Relaxed structures from a DFT study of C on Nb's site in LiNbO3 (R3c)

They can include metastable forms and reference structures, such as a clean host or a free molecule. Learned potentials proposed many of the starting structures, and made any amorphous part.

A periodic cell (CLi16Nb15O48, charge +2, net moment 1 μB), relaxed in DD-RSH-CAM:
80
Lattice="-5.1376 -8.8986 0 -10.2753 0 0 -5.1376 -2.9662 -9.2559" pbc="T T T"
Li -7.719 -7.37 -9.207
Li -12.787 -7.347 -9.233
Li -15.285 -3.109 -9.185
Li -10.168 -3.076 -9.228
Nb -17.684 -10.339 -8.723
Nb -12.876 -10.287 -8.558
Nb -15.375 -5.944 -8.54
Nb -10.262 -5.948 -8.519
O -14.725 -4.486 -7.858
O -17.304 -8.878 -7.677
O -9.255 -7.247 -7.653
O -11.889 -6.19 -7.651
O -11.743 -2.78 -7.743
O -14.414 -10.612 -7.627
O -12.214 -8.869 -7.636
O -14.364 -7.265 -7.64
O -6.767 -6.206 -7.649
O -9.657 -4.445 -7.61
O -9.086 -10.635 -7.391
O -6.726 -2.757 -7.335
Li -12.976 -4.334 -7.07
Li -7.711 -4.595 -7.004
Li -15.369 -8.861 -6.869
Li -10.278 -8.944 -6.865
O -13.919 -2.438 -6.358
Nb -7.683 -7.408 -6.254
Nb -12.869 -7.378 -6.224
Nb -10.333 -2.958 -6.205
C -6.37 -2.723 -6.084
O -11.281 -10.541 -5.513
O -6.33 -3.855 -5.49
O -16.061 -10.32 -5.354
O -8.788 -8.687 -5.371
O -8.257 -5.871 -5.362
O -13.882 -8.654 -5.324
O -16.381 -7.657 -5.316
O -11.242 -7.686 -5.326
O -13.463 -5.831 -5.329
O -11.438 -4.212 -5.347
O -8.801 -3.194 -5.23
Li -10.197 -5.971 -4.839
Li -7.706 -10.219 -4.595
Li -12.98 -10.281 -4.494
Li -15.298 -6.025 -4.519
Nb -15.429 -8.905 -3.901
Nb -10.236 -8.856 -3.888
Nb -7.691 -4.425 -3.915
Nb -12.744 -4.613 -3.807
O -6.648 -5.704 -3.07
O -4.159 -4.717 -3.053
O -12.268 -2.983 -3.084
O -4.121 -1.322 -3.092
O -11.875 -9.162 -3.045
O -6.782 -9.151 -3.033
O -14.811 -7.386 -3.013
O -9.583 -7.424 -3.001
O -9.33 -4.724 -3.03
O -7.099 -2.947 -3.007
O -9.254 -1.271 -3.035
O -11.806 -5.888 -2.95
Li -12.893 -7.563 -2.431
Li -7.635 -7.478 -2.394
Li -5.102 -3.004 -2.366
Li -10.254 -2.882 -2.326
Nb -10.164 -5.87 -1.628
Nb -7.673 -1.51 -1.576
Nb -2.57 -1.516 -1.594
Nb -5.114 -5.973 -1.547
O -8.704 -2.83 -0.782
O -11.225 -1.807 -0.771
O -13.402 -8.86 -0.715
O -11.123 -7.291 -0.722
O -13.76 -6.206 -0.657
O -8.565 -6.156 -0.679
O -10.899 -4.497 -0.739
O -5.729 -4.456 -0.712
O -3.594 -2.789 -0.722
O -6.071 -1.745 -0.691
O -8.242 -8.903 -0.642
O -6.078 -7.27 -0.621

A periodic cell (CLi16Nb15O48, charge +1, net moment 2 μB), relaxed in DD-RSH-CAM:
80
Lattice="-5.1376 -8.8986 0 -10.2753 0 0 -5.1376 -2.9662 -9.2559" pbc="T T T"
Li -12.782 -7.43 -9.238
Li -5.163 -2.969 -8.998
Nb -17.795 -10.303 -8.663
Nb -15.458 -6.117 -8.664
Nb -12.845 -10.447 -8.545
Nb -10.276 -5.916 -8.541
O -9.389 -10.355 -7.952
O -14.577 -4.461 -7.943
O -6.814 -2.846 -7.803
O -14.545 -10.638 -7.686
O -17.304 -8.799 -7.697
O -14.418 -7.287 -7.685
O -9.211 -7.176 -7.665
O -11.888 -6.209 -7.665
O -9.716 -4.395 -7.653
O -12.25 -8.888 -7.642
O -6.679 -6.078 -7.61
O -11.948 -2.724 -7.619
Li -10.302 -8.9 -6.999
Li -12.85 -4.477 -6.975
Li -7.618 -4.376 -6.987
Li -15.392 -8.924 -6.925
Nb -12.852 -7.467 -6.261
Nb -7.691 -7.407 -6.229
Nb -10.272 -2.933 -6.242
O -16.03 -10.334 -5.353
O -8.726 -8.7 -5.372
O -11.224 -7.775 -5.377
O -13.446 -5.899 -5.393
O -8.216 -5.834 -5.369
O -11.404 -4.187 -5.396
O -13.866 -8.72 -5.349
O -16.36 -7.643 -5.344
O -8.663 -3.204 -5.341
O -5.906 -4.001 -5.158
O -3.89 -3.092 -5.197
C -5.159 -2.961 -5.178
O -5.684 -1.796 -5.162
Li -10.309 -5.924 -4.754
Li -15.379 -5.904 -4.672
Li -7.689 -1.512 -4.667
Li -2.603 -1.496 -4.659
Nb -15.418 -8.899 -3.906
Nb -10.249 -8.9 -3.909
Nb -12.857 -4.498 -3.921
Nb -7.725 -4.418 -3.896
O -11.88 -9.153 -3.072
O -9.647 -7.365 -3.052
O -11.849 -5.769 -3.073
O -6.703 -5.715 -3.059
O -9.368 -4.655 -3.053
O -12.277 -2.944 -3.083
O -6.769 -9.143 -3.048
O -14.809 -7.384 -3.033
O -4.188 -4.717 -3.014
O -7.119 -2.94 -2.988
O -9.27 -1.289 -3.029
O -4.134 -1.281 -3.022
Li -12.878 -7.456 -2.397
Li -10.337 -2.898 -2.408
Li -7.661 -7.454 -2.324
Li -5.126 -2.98 -2.24
Nb -10.207 -5.933 -1.688
Nb -5.164 -5.937 -1.608
Nb -7.713 -1.469 -1.593
Nb -2.572 -1.478 -1.614
O -13.395 -8.823 -0.77
O -8.361 -8.843 -0.789
O -11.251 -7.236 -0.764
O -6.21 -7.204 -0.757
O -8.674 -6.106 -0.766
O -10.937 -4.43 -0.761
O -11.248 -1.769 -0.762
O -13.803 -6.154 -0.714
O -5.745 -4.418 -0.718
O -8.716 -2.769 -0.699
O -3.605 -2.768 -0.73
O -6.09 -1.71 -0.706
Li -2.694 -4.44 -0.077
Li -5.068 -0.043 -0.06

A periodic cell (CLi16Nb15O48, net moment 1 μB), relaxed in DD-RSH-CAM:
80
Lattice="-5.1376 -8.8986 0 -10.2753 0 0 -5.1376 -2.9662 -9.2559" pbc="T T T"
Li -5.165 -2.987 -8.867
Nb -17.788 -10.32 -8.675
Nb -12.864 -10.431 -8.55
Nb -15.364 -5.9 -8.559
Nb -10.291 -5.924 -8.549
O -9.386 -10.365 -7.942
O -14.68 -4.482 -7.811
O -6.86 -2.847 -7.809
O -14.56 -10.622 -7.693
O -17.305 -8.838 -7.689
O -14.384 -7.266 -7.674
O -9.242 -7.186 -7.669
O -11.894 -6.192 -7.665
O -6.743 -6.155 -7.65
O -9.725 -4.392 -7.669
O -12.243 -8.89 -7.65
O -11.961 -2.741 -7.619
Li -15.385 -8.894 -6.968
Li -10.29 -8.883 -6.987
Li -12.947 -4.432 -6.984
Li -7.609 -4.411 -7.024
Nb -12.877 -7.459 -6.277
Nb -7.664 -7.384 -6.27
Nb -10.277 -2.933 -6.25
O -16.041 -10.334 -5.359
O -13.868 -8.724 -5.355
O -8.724 -8.686 -5.398
O -11.231 -7.778 -5.388
O -13.437 -5.906 -5.371
O -8.207 -5.824 -5.382
O -11.399 -4.186 -5.385
O -16.353 -7.639 -5.349
O -8.676 -3.203 -5.347
O -5.889 -4.028 -5.156
O -3.878 -3.101 -5.184
C -5.151 -2.981 -5.184
O -5.681 -1.822 -5.191
Li -7.757 -10.369 -4.66
Li -15.359 -5.9 -4.667
Li -10.312 -5.949 -4.703
Li -7.677 -1.519 -4.649
Nb -15.415 -8.9 -3.918
Nb -10.235 -8.88 -3.931
Nb -12.851 -4.494 -3.914
Nb -7.719 -4.432 -3.91
O -11.873 -9.161 -3.086
O -6.762 -9.139 -3.054
O -9.648 -7.377 -3.079
O -11.845 -5.776 -3.077
O -6.704 -5.72 -3.058
O -9.355 -4.67 -3.066
O -12.26 -2.949 -3.071
O -14.805 -7.385 -3.039
O -4.181 -4.721 -3.009
O -7.111 -2.94 -3.024
O -9.265 -1.292 -3.047
O -4.111 -1.275 -3.038
Li -12.853 -7.48 -2.412
Li -7.693 -7.442 -2.304
Li -10.302 -2.915 -2.323
Li -5.125 -2.962 -2.238
Nb -10.239 -5.868 -1.648
Nb -5.152 -5.946 -1.598
Nb -7.721 -1.483 -1.614
Nb -2.568 -1.48 -1.619
O -13.4 -8.853 -0.762
O -8.363 -8.845 -0.802
O -11.253 -7.255 -0.772
O -6.203 -7.2 -0.751
O -8.673 -6.12 -0.769
O -10.935 -4.441 -0.772
O -8.72 -2.818 -0.789
O -13.797 -6.162 -0.707
O -5.749 -4.419 -0.723
O -3.596 -2.76 -0.733
O -11.241 -1.758 -0.747
O -6.089 -1.728 -0.73
Li -5.069 -0.061 -0.097
Li -7.7 -4.473 -0.007
Li -2.581 -4.368 -0.013

A periodic cell (CLi16Nb15O48, charge -1), relaxed in DD-RSH-CAM:
80
Lattice="-5.1376 -8.8986 0 -10.2753 0 0 -5.1376 -2.9662 -9.2559" pbc="T T T"
Li -5.139 -2.968 -8.745
Nb -12.854 -10.424 -8.562
Nb -18.017 -10.349 -8.565
Nb -15.367 -5.919 -8.566
Nb -10.273 -5.93 -8.551
O -9.317 -10.442 -7.818
O -14.656 -4.511 -7.817
O -6.852 -2.848 -7.818
O -14.529 -10.604 -7.684
O -17.331 -8.814 -7.682
O -14.382 -7.281 -7.68
O -9.246 -7.194 -7.668
O -11.883 -6.2 -7.673
O -6.735 -6.14 -7.651
O -9.698 -4.409 -7.67
O -11.867 -2.764 -7.652
O -12.221 -8.895 -7.65
Li -10.278 -9.007 -6.998
Li -15.414 -8.9 -7.018
Li -12.927 -4.399 -7.006
Li -7.608 -4.401 -6.998
Nb -12.869 -7.46 -6.283
Nb -7.658 -7.41 -6.288
Nb -10.305 -2.922 -6.285
O -16.042 -10.333 -5.361
O -13.859 -8.727 -5.36
O -8.718 -8.675 -5.375
O -11.23 -7.779 -5.382
O -16.346 -7.641 -5.355
O -13.434 -5.913 -5.378
O -8.196 -5.829 -5.39
O -11.405 -4.186 -5.392
O -8.683 -3.209 -5.37
O -5.874 -4.012 -5.187
O -3.865 -3.082 -5.185
C -5.138 -2.967 -5.194
O -5.676 -1.807 -5.189
Li -7.772 -10.363 -4.652
Li -15.366 -5.881 -4.651
Li -10.282 -5.931 -4.671
Li -7.686 -1.548 -4.653
Nb -15.411 -8.897 -3.929
Nb -10.24 -8.873 -3.927
Nb -12.84 -4.488 -3.925
Nb -7.747 -4.431 -3.926
O -11.871 -9.152 -3.076
O -6.758 -9.134 -3.056
O -14.801 -7.382 -3.054
O -9.641 -7.367 -3.084
O -11.833 -5.761 -3.086
O -6.695 -5.708 -3.074
O -9.35 -4.668 -3.084
O -12.26 -2.945 -3.075
O -9.269 -1.289 -3.052
O -4.184 -4.709 -3.044
O -7.121 -2.924 -3.04
O -4.111 -1.27 -3.039
Li -12.84 -7.44 -2.31
Li -7.685 -7.4 -2.31
Li -10.297 -2.954 -2.309
Li -5.137 -2.968 -2.245
Nb -10.277 -5.933 -1.601
Nb -5.13 -5.939 -1.616
Nb -7.717 -1.485 -1.619
Nb -2.569 -1.469 -1.615
O -13.406 -8.853 -0.755
O -8.366 -8.842 -0.801
O -11.255 -7.243 -0.778
O -6.183 -7.184 -0.758
O -13.753 -6.132 -0.798
O -8.655 -6.124 -0.772
O -10.922 -4.431 -0.776
O -8.713 -2.822 -0.802
O -5.734 -4.41 -0.74
O -3.591 -2.762 -0.741
O -11.243 -1.759 -0.75
O -6.094 -1.73 -0.733
Li -10.313 -8.892 -0.038
Li -7.688 -4.479 -0.04
Li -12.823 -4.419 -0.043

A periodic cell (CLi16Nb15O48, net moment 1 μB), relaxed in DD-RSH-CAM:
80
Lattice="-5.1376 -8.8986 0 -10.2753 0 0 -5.1376 -2.9662 -9.2559" pbc="T T T"
Li -5.146 -2.941 -8.902
Nb -15.457 -6.127 -8.673
Nb -12.841 -10.437 -8.56
Nb -18.019 -10.339 -8.557
Nb -10.262 -5.922 -8.542
O -14.55 -4.488 -7.951
O -9.313 -10.439 -7.81
O -6.814 -2.844 -7.818
O -14.519 -10.611 -7.679
O -17.335 -8.774 -7.693
O -14.416 -7.299 -7.692
O -9.223 -7.186 -7.661
O -11.88 -6.207 -7.671
O -9.686 -4.409 -7.659
O -11.853 -2.748 -7.652
O -12.233 -8.885 -7.649
O -6.672 -6.069 -7.616
Li -10.3 -9.009 -7.012
Li -15.424 -8.928 -6.972
Li -12.819 -4.447 -6.993
Li -7.632 -4.37 -6.972
Nb -12.848 -7.47 -6.27
Nb -10.301 -2.919 -6.281
Nb -7.684 -7.434 -6.248
O -16.035 -10.33 -5.355
O -13.858 -8.723 -5.353
O -11.225 -7.781 -5.375
O -16.351 -7.645 -5.352
O -13.441 -5.906 -5.397
O -8.199 -5.833 -5.386
O -11.408 -4.187 -5.404
O -8.671 -3.208 -5.366
O -8.716 -8.692 -5.348
O -5.89 -3.986 -5.186
O -3.875 -3.08 -5.187
C -5.143 -2.951 -5.185
O -5.67 -1.785 -5.159
Li -15.384 -5.895 -4.661
Li -10.288 -5.908 -4.723
Li -7.701 -1.541 -4.665
Li -2.609 -1.492 -4.653
Nb -15.415 -8.894 -3.916
Nb -10.251 -8.897 -3.907
Nb -12.849 -4.491 -3.932
Nb -7.75 -4.423 -3.917
O -11.88 -9.142 -3.065
O -9.637 -7.358 -3.067
O -11.834 -5.756 -3.082
O -6.695 -5.705 -3.075
O -9.361 -4.651 -3.077
O -12.274 -2.938 -3.087
O -6.764 -9.136 -3.049
O -14.803 -7.379 -3.049
O -4.189 -4.705 -3.043
O -7.13 -2.925 -3.007
O -9.273 -1.286 -3.033
O -4.136 -1.277 -3.017
Li -10.325 -2.929 -2.403
Li -12.868 -7.416 -2.316
Li -7.655 -7.416 -2.333
Li -5.141 -2.984 -2.253
Nb -10.242 -5.995 -1.648
Nb -5.141 -5.933 -1.622
Nb -7.707 -1.468 -1.604
Nb -2.573 -1.468 -1.608
O -13.405 -8.825 -0.756
O -8.367 -8.839 -0.789
O -11.242 -7.234 -0.778
O -6.178 -7.193 -0.755
O -13.756 -6.132 -0.8
O -8.654 -6.111 -0.774
O -10.928 -4.42 -0.77
O -11.248 -1.768 -0.763
O -5.73 -4.409 -0.733
O -8.71 -2.773 -0.717
O -3.592 -2.774 -0.732
O -6.095 -1.713 -0.714
Li -2.649 -4.48 -0.097
Li -10.305 -8.887 -0.009
Li -7.636 -4.474 -0.021

A periodic cell (CLi16Nb15O48, charge +1), relaxed in DD-RSH-CAM:
80
Lattice="-5.1376 -8.8986 0 -10.2753 0 0 -5.1376 -2.9662 -9.2559" pbc="T T T"
Li -7.741 -7.398 -9.237
Li -5.187 -3.108 -8.991
Nb -17.859 -10.395 -8.572
Nb -15.386 -5.983 -8.579
Nb -12.84 -10.437 -8.522
Nb -10.275 -5.945 -8.55
O -14.686 -4.551 -7.902
O -6.809 -2.871 -7.829
O -14.514 -10.653 -7.656
O -11.9 -6.205 -7.681
O -6.771 -6.184 -7.667
O -9.698 -4.421 -7.651
O -17.352 -8.888 -7.636
O -12.226 -8.894 -7.602
O -14.391 -7.296 -7.647
O -9.259 -7.206 -7.645
O -11.917 -2.8 -7.574
O -9.329 -10.597 -7.388
Li -12.952 -4.516 -7.079
Li -7.662 -4.448 -7.097
Li -15.38 -8.929 -6.937
Li -10.297 -8.882 -6.886
Nb -12.856 -7.446 -6.279
O -4.177 -2.603 -6.3
Nb -7.648 -7.376 -6.249
Nb -10.261 -2.96 -6.217
C -5.37 -2.629 -5.637
O -11.041 -10.424 -5.388
O -13.419 -5.824 -5.384
O -8.175 -5.792 -5.373
O -16.009 -10.347 -5.344
O -13.854 -8.679 -5.322
O -8.73 -8.62 -5.344
O -11.228 -7.68 -5.339
O -16.341 -7.64 -5.334
O -11.31 -4.248 -5.31
O -5.74 -3.744 -5.267
O -8.642 -3.204 -5.32
Li -10.183 -5.957 -4.824
Li -7.639 -10.18 -4.56
Li -15.305 -5.872 -4.613
Li -7.754 -1.473 -4.576
Nb -15.394 -8.883 -3.902
Nb -10.264 -8.831 -3.893
Nb -7.765 -4.41 -3.87
Nb -12.731 -4.643 -3.848
O -4.132 -1.324 -3.152
O -6.764 -9.151 -3.072
O -6.646 -5.672 -3.097
O -4.136 -4.733 -3.052
O -12.291 -2.98 -3.141
O -11.872 -9.125 -3.015
O -14.784 -7.385 -3.003
O -9.618 -7.381 -2.999
O -11.832 -5.905 -2.957
O -9.345 -4.698 -3.013
O -7.104 -2.906 -3.024
O -9.253 -1.277 -3.034
Li -5.126 -3.004 -2.359
Li -12.894 -7.545 -2.299
Li -7.655 -7.459 -2.306
Li -10.308 -2.916 -2.324
Nb -5.142 -5.95 -1.583
Nb -7.718 -1.508 -1.573
Nb -2.596 -1.508 -1.641
Nb -10.229 -5.962 -1.545
O -8.356 -8.882 -0.801
O -6.201 -7.2 -0.754
O -10.949 -4.491 -0.76
O -8.717 -2.864 -0.813
O -3.62 -2.785 -0.753
O -11.266 -1.805 -0.798
O -13.447 -8.874 -0.68
O -8.636 -6.135 -0.708
O -5.743 -4.421 -0.735
O -6.104 -1.719 -0.693
O -11.253 -7.287 -0.619
O -13.846 -6.224 -0.592
Li -7.665 -4.47 -0.005
Li -5.072 -0.077 -0.011
